Relaxed structures: Fe3Pt5

In Fe3Pt5, one Fe atom in 12 (next to 4 Fe and 8 Pt) was replaced by Al or Co. All runs used one cell of 32 atoms, in which the atoms and the lattice relaxed.

Fe3Pt5 (C2/c), spin-polarized, relaxed in r2SCAN:
{"group": "C2/c", "cell": {"a": 10.478, "b": 9.51, "c": 5.19, "beta": 117.17}, "sites": [["Fe", "4e", 0, 0.029, 0.75], ["Fe", "8f", 0.1219, 0.2979, 0.0066], ["Pt", "4e", 0, 0.4607, 0.25], ["Pt", "8f", 0.1218, 0.2043, 0.5237], ["Pt", "8f", 0.2408, 0.0505, 0.2273]]}

Fe3Pt5 (C2/c), spin-polarized, relaxed in PBEsol:
{"group": "C2/c", "cell": {"a": 10.343, "b": 9.403, "c": 5.156, "beta": 117.04}, "sites": [["Fe", "4e", 0, 0.033, 0.75], ["Fe", "8f", 0.1228, 0.2952, 0.0051], ["Pt", "4e", 0, 0.4608, 0.25], ["Pt", "8f", 0.1218, 0.2049, 0.5199], ["Pt", "8f", 0.2417, 0.048, 0.232]]}

Al substituting for Fe (next to 4 Fe and 8 Pt) in Fe3Pt5 (C2/c), 1 in 12, spin-polarized, relaxed in r2SCAN:
32
Lattice="2.842 -4.7619 4.6325 2.842 4.7619 4.6325 -7.595 -4.7619 4.6468" pbc="T T T"
Pt 0.032 -1.956 2.424
Fe -1.756 -0.303 3.396
Pt 0.792 0.47 3.38
Pt -3.558 -1.928 4.518
Pt 1.622 2.806 4.528
Fe 1.584 -1.929 4.601
Fe -1.113 -2.857 4.651
Pt -5.609 -5.251 5.716
Pt -0.435 -0.498 5.671
Fe 2.248 -4.494 5.792
Pt -2.971 -4.355 5.8
Pt 2.248 0.358 5.792
Pt -0.332 -5.251 5.883
Pt 0.432 -2.811 6.825
Fe -4.829 -2.857 6.948
Fe 0.392 1.904 6.895
Fe -2.294 -6.641 6.99
Fe 2.912 -1.929 6.984
Pt -2.384 -1.928 7.081
Pt -1.613 0.515 8.005
Pt -4.139 -5.142 8.129
Pt 1.04 -0.38 8.102
Pt -1.486 -4.247 8.227
Fe -4.186 -0.303 8.203
Pt 3.704 0.47 8.205
Fe -0.805 -1.879 9.242
Fe -3.491 -2.858 9.337
Pt -3.532 -7.573 9.407
Pt 1.644 -2.833 9.361
Al -0.129 -4.416 10.432
Pt -2.664 -5.26 10.561
Pt -1.902 -2.833 11.503

Al substituting for Fe (next to 4 Fe and 8 Pt) in Fe3Pt5 (C2/c), 1 in 12, spin-polarized, relaxed in PBEsol:
32
Lattice="2.8155 -4.7103 4.5965 2.8155 4.7103 4.5965 -7.5152 -4.7103 4.6052" pbc="T T T"
Pt 0.049 -1.941 2.386
Fe -1.736 -0.339 3.383
Pt 0.781 0.447 3.367
Pt -3.549 -1.927 4.509
Pt 1.591 2.769 4.511
Fe -1.091 -2.789 4.614
Fe 1.558 -1.931 4.573
Pt -5.551 -5.166 5.68
Fe 2.228 -4.409 5.747
Pt -0.402 -0.467 5.652
Pt 2.228 0.364 5.747
Pt -0.323 -5.166 5.822
Pt -2.937 -4.323 5.751
Pt 0.427 -2.784 6.795
Fe -2.258 -6.594 6.929
Fe -4.783 -2.789 6.888
Fe 2.898 -1.931 6.92
Fe 0.383 1.926 6.863
Pt -2.326 -1.927 6.993
Pt 1.043 -0.369 8.04
Pt -1.586 0.469 7.965
Pt -4.103 -5.08 8.058
Pt -1.473 -4.241 8.134
Fe -4.138 -0.339 8.119
Pt 3.675 0.447 8.126
Fe -3.442 -2.785 9.235
Fe -0.801 -1.884 9.169
Pt -3.486 -7.494 9.304
Pt 1.654 -2.792 9.273
Al -0.122 -4.351 10.348
Pt -2.657 -5.177 10.447
Pt -1.898 -2.792 11.422

Co substituting for Fe (next to 4 Fe and 8 Pt) in Fe3Pt5 (C2/c), 1 in 12, spin-polarized, relaxed in r2SCAN:
32
Lattice="2.8533 -4.7467 4.6276 2.8533 4.7467 4.6276 -7.5957 -4.7467 4.6237" pbc="T T T"
Pt 0.02 -1.929 2.426
Pt 0.788 0.487 3.36
Fe -1.799 -0.274 3.484
Pt -3.584 -1.932 4.504
Pt 1.648 2.818 4.514
Fe 1.587 -1.908 4.597
Fe -1.113 -2.837 4.657
Pt -5.619 -5.229 5.677
Pt -0.411 -0.475 5.673
Fe 2.261 -4.459 5.784
Pt -2.964 -4.378 5.782
Pt 2.261 0.368 5.784
Pt -0.309 -5.229 5.887
Pt 0.449 -2.805 6.828
Fe -4.815 -2.837 6.907
Fe 0.414 1.914 6.9
Fe -2.303 -6.697 6.961
Fe 2.934 -1.908 6.971
Pt -2.344 -1.932 7.06
Pt -1.567 0.481 7.998
Pt -4.15 -5.122 8.095
Pt 1.075 -0.375 8.096
Fe -4.129 -0.274 8.08
Pt -1.507 -4.266 8.194
Pt 3.733 0.487 8.208
Fe -0.771 -1.95 9.23
Fe -3.488 -2.833 9.292
Pt -3.524 -7.551 9.363
Pt 1.706 -2.804 9.357
Co -0.111 -4.472 10.41
Pt -2.663 -5.222 10.519
Pt -1.927 -2.804 11.462

Co substituting for Fe (next to 4 Fe and 8 Pt) in Fe3Pt5 (C2/c), 1 in 12, spin-polarized, relaxed in PBEsol:
32
Lattice="2.8181 -4.6959 4.5945 2.8181 4.6959 4.5945 -7.5064 -4.6959 4.5935" pbc="T T T"
Pt 0.034 -1.921 2.389
Pt 0.778 0.452 3.36
Fe -1.771 -0.314 3.465
Pt -3.555 -1.922 4.5
Pt 1.612 2.774 4.503
Fe -1.087 -2.775 4.62
Fe 1.555 -1.922 4.57
Pt -5.558 -5.15 5.658
Fe 2.232 -4.378 5.743
Pt -2.93 -4.33 5.743
Pt -0.401 -0.445 5.661
Pt 2.232 0.36 5.743
Pt -0.302 -5.15 5.827
Pt 0.436 -2.771 6.799
Fe -2.264 -6.643 6.908
Fe -4.774 -2.775 6.865
Fe 2.909 -1.922 6.916
Fe 0.392 1.921 6.864
Pt -2.305 -1.922 6.985
Pt -4.102 -5.064 8.038
Pt 1.06 -0.369 8.042
Fe -4.089 -0.314 8.02
Pt -1.561 0.451 7.959
Pt -1.481 -4.245 8.12
Pt 3.686 0.452 8.126
Fe -3.434 -2.775 9.216
Fe -0.779 -1.947 9.171
Pt -3.478 -7.467 9.28
Pt 1.692 -2.768 9.276
Co -0.112 -4.35 10.337
Pt -2.642 -5.141 10.418
Pt -1.916 -2.768 11.398
